Relaxed structures: YTaO4

Biaxial strain was applied to YTaO4 in the (001) plane. Positive strain is tensile. Indices refer to the conventional cell of the ordered crystal (P21). The atoms and the rest of the lattice relaxed, so that the only stress is the imposed one.

YTaO4 (P21), -2% biaxial strain in the (001) plane, relaxed in PBEsol (VASP):
{"group": "P2_1", "cell": {"a": 5.032, "b": 5.076, "c": 5.431, "beta": 96.6}, "sites": [["O", "2a", 0.0464, 0.1763, 0.5615], ["O", "2a", 0.1352, 0.3913, 0.101], ["O", "2a", 0.4349, 0.7217, 0.7063], ["O", "2a", 0.4686, 0.7476, 0.2694], ["Ta", "2a", 0.2831, 0.448, 0.4568], ["Y", "2a", 0.2727, 0.015, 0.9665]]}

YTaO4 (P21), -1% biaxial strain in the (001) plane, relaxed in PBEsol (VASP):
{"group": "P2_1", "cell": {"a": 5.083, "b": 5.128, "c": 5.383, "beta": 97.12}, "sites": [["O", "2a", 0.0447, 0.1785, 0.5606], ["O", "2a", 0.1328, 0.3902, 0.1006], ["O", "2a", 0.438, 0.7212, 0.7074], ["O", "2a", 0.4696, 0.7461, 0.2685], ["Ta", "2a", 0.2819, 0.4477, 0.457], ["Y", "2a", 0.2726, 0.0162, 0.9653]]}

YTaO4 (P21), +1% biaxial strain in the (001) plane, relaxed in PBEsol (VASP):
{"group": "P2_1", "cell": {"a": 5.186, "b": 5.232, "c": 5.295, "beta": 98.08}, "sites": [["O", "2a", 0.0425, 0.181, 0.558], ["O", "2a", 0.1293, 0.3896, 0.0991], ["O", "2a", 0.4432, 0.7206, 0.7094], ["O", "2a", 0.472, 0.7439, 0.2669], ["Ta", "2a", 0.2796, 0.4472, 0.4576], ["Y", "2a", 0.2723, 0.0178, 0.963]]}

YTaO4 (P21), +2% biaxial strain in the (001) plane, relaxed in PBEsol (VASP):
{"group": "P2_1", "cell": {"a": 5.237, "b": 5.284, "c": 5.255, "beta": 98.55}, "sites": [["O", "2a", 0.0416, 0.1821, 0.5568], ["O", "2a", 0.1279, 0.3894, 0.0985], ["O", "2a", 0.4453, 0.7203, 0.7101], ["O", "2a", 0.4736, 0.7431, 0.266], ["Ta", "2a", 0.2786, 0.4468, 0.4581], ["Y", "2a", 0.2723, 0.0183, 0.9618]]}

YTaO4 (P21), +2% biaxial strain in the (001) plane, other dimensions held, relaxed in PBEsol (VASP):
{"group": "P2_1", "cell": {"a": 5.237, "b": 5.284, "c": 5.34, "beta": 97.76}, "sites": [["O", "2a", 0.0407, 0.1913, 0.5648], ["O", "2a", 0.1258, 0.3824, 0.1076], ["O", "2a", 0.4447, 0.7202, 0.7071], ["O", "2a", 0.473, 0.7431, 0.2649], ["Ta", "2a", 0.2801, 0.4442, 0.4593], ["Y", "2a", 0.272, 0.0188, 0.9625]]}
